Relaxed structures: Sr2ZnS3

In Sr2ZnS3, one S atom in 24 (site 2 of 3) was replaced by P or As. All runs used one cell of 48 atoms, in which the atoms and the lattice relaxed.

Sr2ZnS3 (Pnma), relaxed in HSE06:
{"group": "Pnma", "cell": {"a": 8.494, "b": 4.075, "c": 16.441}, "sites": [["S", "4c", 0.0085, 0.75, 0.401], ["S", "4c", 0.1265, 0.25, 0.0721], ["S", "4c", 0.1807, 0.75, 0.7738], ["Sr", "4c", 0.0805, 0.75, 0.2154], ["Sr", "4c", 0.2412, 0.75, 0.9584], ["Zn", "4c", 0.1266, 0.75, 0.6335]]}

Sr2ZnS3 (Pnma), relaxed in PBEsol:
{"group": "Pnma", "cell": {"a": 8.371, "b": 4.027, "c": 16.213}, "sites": [["S", "4c", 0.0069, 0.75, 0.4014], ["S", "4c", 0.1234, 0.25, 0.0719], ["S", "4c", 0.1833, 0.75, 0.7747], ["Sr", "4c", 0.0791, 0.75, 0.2146], ["Sr", "4c", 0.2427, 0.75, 0.9584], ["Zn", "4c", 0.1281, 0.75, 0.6339]]}

P substituting for S (site 2 of 3) in Sr2ZnS3 (Pnma), 1 in 24, spin-polarized, relaxed in HSE06:
48
Lattice="0 -8.1893 0 8.4885 0 0.04 0.0777 4.0947 16.4203" pbc="T T T"
Sr 2.042 -7.166 0.684
Sr 2.035 -3.071 0.67
S 7.408 -3.071 1.203
S 7.351 -7.166 1.297
S 4.144 -5.102 1.611
S 4.144 -1.04 1.611
Zn 5.302 -3.071 2.195
Zn 5.238 -7.166 2.322
Sr 7.819 -5.082 3.579
Sr 7.819 -1.06 3.579
S 1.535 -7.166 3.695
S 1.53 -3.071 3.714
S 5.788 -3.071 4.498
Sr 3.554 -5.072 4.645
Sr 3.554 -1.07 4.645
P 5.78 1.024 4.626
Zn 1.128 -3.071 6.041
Zn 1.137 1.024 5.995
S 8.507 -5.117 6.639
S 8.507 -1.025 6.639
S 3.232 -3.071 7.035
S 3.278 1.024 6.954
Sr 6.328 -3.071 7.526
Sr 6.417 1.024 7.621
Sr 2.278 -5.124 8.888
Sr 2.278 -1.018 8.888
S 5.387 -5.109 9.424
S 5.387 -1.034 9.424
S 0.147 -3.071 9.831
S 0.147 1.024 9.844
Zn 7.486 -5.107 10.441
Zn 7.486 -1.035 10.441
Sr 4.987 -3.071 11.773
Sr 4.992 1.024 11.778
S 2.769 -5.121 11.932
S 2.769 -1.021 11.932
S 7.014 -1.025 12.742
S 7.014 3.072 12.742
Sr 0.742 -3.071 12.883
Sr 0.738 1.024 12.895
Zn 3.223 -1.026 14.239
Zn 3.223 3.073 14.239
S 4.368 -3.071 14.806
S 4.365 1.024 14.804
S 1.122 -1.035 15.246
S 1.122 3.082 15.246
Sr 6.482 -1.034 15.793
Sr 6.482 3.082 15.793

P substituting for S (site 2 of 3) in Sr2ZnS3 (Pnma), 1 in 24, spin-polarized, relaxed in PBEsol:
48
Lattice="0 -8.0913 0 8.3615 0 0.0455 0.0883 4.0456 16.1901" pbc="T T T"
Sr 2.023 -7.08 0.677
Sr 2.009 -3.034 0.668
S 7.321 -3.034 1.188
S 7.259 -7.08 1.283
S 4.093 -5.042 1.581
S 4.093 -1.026 1.581
Zn 5.232 -3.034 2.173
Zn 5.164 -7.08 2.316
Sr 7.705 -5.029 3.53
Sr 7.705 -1.039 3.53
S 1.532 -7.08 3.628
S 1.522 -3.034 3.647
S 5.72 -3.034 4.453
Sr 3.511 -5.015 4.587
Sr 3.511 -1.054 4.587
P 5.703 1.011 4.582
Zn 1.137 1.011 5.904
Zn 1.133 -3.034 5.95
S 0.043 -5.057 6.518
S 0.043 -1.011 6.518
S 3.217 -3.034 6.941
S 3.27 1.011 6.852
Sr 6.255 -3.034 7.42
Sr 6.34 1.011 7.514
Sr 2.246 -5.061 8.766
Sr 2.246 -1.007 8.766
S 5.293 -5.048 9.292
S 5.293 -1.021 9.292
S 0.142 -3.034 9.681
S 0.15 1.011 9.702
Zn 7.375 -5.048 10.303
Zn 7.375 -1.021 10.303
Sr 4.914 -3.034 11.599
Sr 4.917 1.011 11.603
S 2.717 -5.059 11.753
S 2.717 -1.009 11.753
S 6.898 -1.012 12.582
S 6.898 3.035 12.582
Sr 0.73 -3.034 12.715
Sr 0.729 1.011 12.73
Zn 3.173 -1.015 14.037
Zn 3.173 3.037 14.037
S 4.302 -3.034 14.608
S 4.297 1.011 14.605
S 1.088 -1.025 15.037
S 1.088 3.047 15.037
Sr 6.385 -1.02 15.574
Sr 6.385 3.043 15.574

P substituting for S (site 2 of 3) in Sr2ZnS3 (Pnma), 1 in 24, spin-polarized, relaxed in r2SCAN:
48
Lattice="0 -8.1832 0 8.4772 0 0.0391 0.076 4.0916 16.4149" pbc="T T T"
Sr 2.054 -7.16 0.691
Sr 2.044 -3.069 0.679
S 7.398 -3.069 1.198
S 7.344 -7.16 1.286
S 4.156 -5.099 1.617
S 4.156 -1.039 1.617
Zn 5.305 -3.069 2.199
Zn 5.25 -7.16 2.336
Sr 7.808 -5.081 3.566
Sr 7.808 -1.057 3.566
S 1.536 -7.16 3.697
S 1.531 -3.069 3.714
S 5.783 -3.069 4.494
P 5.776 1.023 4.618
Sr 3.549 -5.071 4.653
Sr 3.549 -1.066 4.653
Zn 1.137 -3.069 6.033
Zn 1.144 1.023 5.989
S 0.033 -5.112 6.59
S 0.033 -1.025 6.59
S 3.226 -3.069 7.036
S 3.267 1.023 6.961
Sr 6.331 -3.069 7.515
Sr 6.415 1.023 7.608
Sr 2.261 -5.119 8.895
Sr 2.261 -1.018 8.895
S 5.378 -5.105 9.417
S 5.378 -1.032 9.417
S 0.127 -3.069 9.833
S 0.131 1.023 9.849
Zn 7.463 -5.104 10.442
Zn 7.463 -1.033 10.442
Sr 4.98 -3.069 11.76
Sr 4.984 1.023 11.764
S 2.761 -5.116 11.93
S 2.761 -1.021 11.93
S 7 -1.024 12.735
S 7 3.069 12.735
Sr 0.74 -3.069 12.888
Sr 0.737 1.023 12.9
Zn 3.206 -1.025 14.229
Zn 3.206 3.071 14.229
S 4.346 -3.069 14.793
S 4.341 1.023 14.791
S 1.119 -1.034 15.243
S 1.119 3.08 15.243
Sr 6.462 -1.032 15.777
Sr 6.462 3.078 15.777

As substituting for S (site 2 of 3) in Sr2ZnS3 (Pnma), 1 in 24, spin-polarized, relaxed in HSE06:
48
Lattice="0 -8.1974 0 8.5025 0 0.0421 0.0818 4.0987 16.4399" pbc="T T T"
Sr 2.043 -7.173 0.679
Sr 2.043 -3.074 0.662
S 7.417 -3.074 1.196
S 7.361 -7.173 1.286
S 4.145 -5.105 1.605
S 4.145 -1.043 1.605
Zn 5.308 -3.074 2.191
Zn 5.242 -7.173 2.299
Sr 7.84 -5.076 3.566
Sr 7.84 -1.072 3.566
S 1.53 -7.173 3.694
S 1.526 -3.074 3.715
S 5.792 -3.074 4.49
Sr 3.538 -5.064 4.647
Sr 3.538 -1.084 4.647
As 5.797 1.025 4.694
Zn 1.137 1.025 5.997
Zn 1.13 -3.074 6.054
S 8.53 -5.117 6.651
S 8.53 -1.031 6.651
S 3.239 -3.074 7.042
S 3.277 1.025 6.962
Sr 6.333 -3.074 7.521
Sr 6.464 1.025 7.697
Sr 2.285 -5.129 8.896
Sr 2.285 -1.019 8.896
S 5.404 -5.104 9.447
S 5.404 -1.045 9.447
S 0.157 -3.074 9.848
S 0.153 1.025 9.87
Zn 7.505 -5.102 10.464
Zn 7.505 -1.046 10.464
Sr 4.997 -3.074 11.794
Sr 5.005 1.025 11.8
S 2.779 -5.127 11.948
S 2.779 -1.021 11.948
S 7.032 -1.027 12.763
S 7.032 3.076 12.763
Sr 0.751 -3.074 12.9
Sr 0.745 1.025 12.914
Zn 3.231 -1.026 14.255
Zn 3.231 3.076 14.255
S 4.376 -3.074 14.823
S 4.376 1.025 14.818
S 1.13 -1.035 15.261
S 1.13 3.084 15.261
Sr 6.494 -1.036 15.808
Sr 6.494 3.085 15.808

As substituting for S (site 2 of 3) in Sr2ZnS3 (Pnma), 1 in 24, spin-polarized, relaxed in PBEsol:
48
Lattice="0 -8.0984 0 8.3765 0 0.0457 0.0885 4.0492 16.2146" pbc="T T T"
Sr 2.023 -7.086 0.672
Sr 2.018 -3.037 0.659
S 7.33 -3.037 1.18
S 7.273 -7.086 1.27
S 4.095 -5.045 1.577
S 4.095 -1.029 1.577
Zn 5.239 -3.037 2.168
Zn 5.17 -7.086 2.288
Sr 7.727 -5.023 3.514
Sr 7.727 -1.05 3.514
S 1.528 -7.086 3.63
S 1.516 -3.037 3.65
S 5.722 -3.037 4.445
Sr 3.492 -5.006 4.591
Sr 3.492 -1.068 4.591
As 5.72 1.012 4.649
Zn 1.134 1.012 5.909
Zn 1.131 -3.037 5.964
S 0.047 -5.058 6.527
S 0.047 -1.015 6.527
S 3.221 -3.037 6.95
S 3.267 1.012 6.862
Sr 6.26 -3.037 7.418
Sr 6.382 1.012 7.594
Sr 2.251 -5.066 8.778
Sr 2.251 -1.008 8.778
S 5.307 -5.042 9.318
S 5.307 -1.032 9.318
S 0.148 -3.037 9.698
S 0.154 1.012 9.734
Zn 7.392 -5.044 10.328
Zn 7.392 -1.03 10.328
Sr 4.922 -3.037 11.624
Sr 4.928 1.012 11.627
S 2.724 -5.065 11.771
S 2.724 -1.009 11.771
S 6.914 -1.014 12.605
S 6.914 3.039 12.605
Sr 0.736 -3.037 12.734
Sr 0.733 1.012 12.753
Zn 3.18 -1.015 14.056
Zn 3.18 3.04 14.056
S 4.308 -3.037 14.629
S 4.305 1.012 14.624
S 1.094 -1.024 15.056
S 1.094 3.049 15.056
Sr 6.396 -1.022 15.592
Sr 6.396 3.047 15.592

As substituting for S (site 2 of 3) in Sr2ZnS3 (Pnma), 1 in 24, spin-polarized, relaxed in r2SCAN:
48
Lattice="0 -8.1923 0 8.4892 0 0.0419 0.0813 4.0962 16.4363" pbc="T T T"
Sr 2.053 -7.168 0.688
Sr 2.048 -3.072 0.672
S 7.405 -3.072 1.193
S 7.352 -7.168 1.278
S 4.156 -5.102 1.612
S 4.156 -1.042 1.612
Zn 5.31 -3.072 2.196
Zn 5.25 -7.168 2.309
Sr 7.826 -5.075 3.558
Sr 7.826 -1.069 3.558
S 1.531 -7.168 3.699
S 1.527 -3.072 3.717
S 5.786 -3.072 4.487
Sr 3.534 -5.064 4.654
Sr 3.534 -1.08 4.654
As 5.792 1.024 4.684
Zn 1.14 -3.072 6.046
Zn 1.146 1.024 5.993
S 0.044 -5.114 6.6
S 0.044 -1.03 6.6
S 3.234 -3.072 7.043
S 3.268 1.024 6.971
Sr 6.337 -3.072 7.512
Sr 6.459 1.024 7.682
Sr 2.27 -5.125 8.904
Sr 2.27 -1.02 8.904
S 5.394 -5.102 9.44
S 5.394 -1.043 9.44
S 0.136 -3.072 9.85
S 0.138 1.024 9.876
Zn 7.48 -5.101 10.466
Zn 7.48 -1.043 10.466
Sr 4.99 -3.072 11.783
Sr 4.997 1.024 11.786
S 2.771 -5.123 11.947
S 2.771 -1.021 11.947
S 7.017 -1.026 12.757
S 7.017 3.074 12.757
Sr 0.749 -3.072 12.906
Sr 0.745 1.024 12.921
Zn 3.214 -1.026 14.246
Zn 3.214 3.074 14.246
S 4.353 -3.072 14.813
S 4.351 1.024 14.807
S 1.128 -1.035 15.261
S 1.128 3.083 15.261
Sr 6.473 -1.034 15.795
Sr 6.473 3.082 15.795
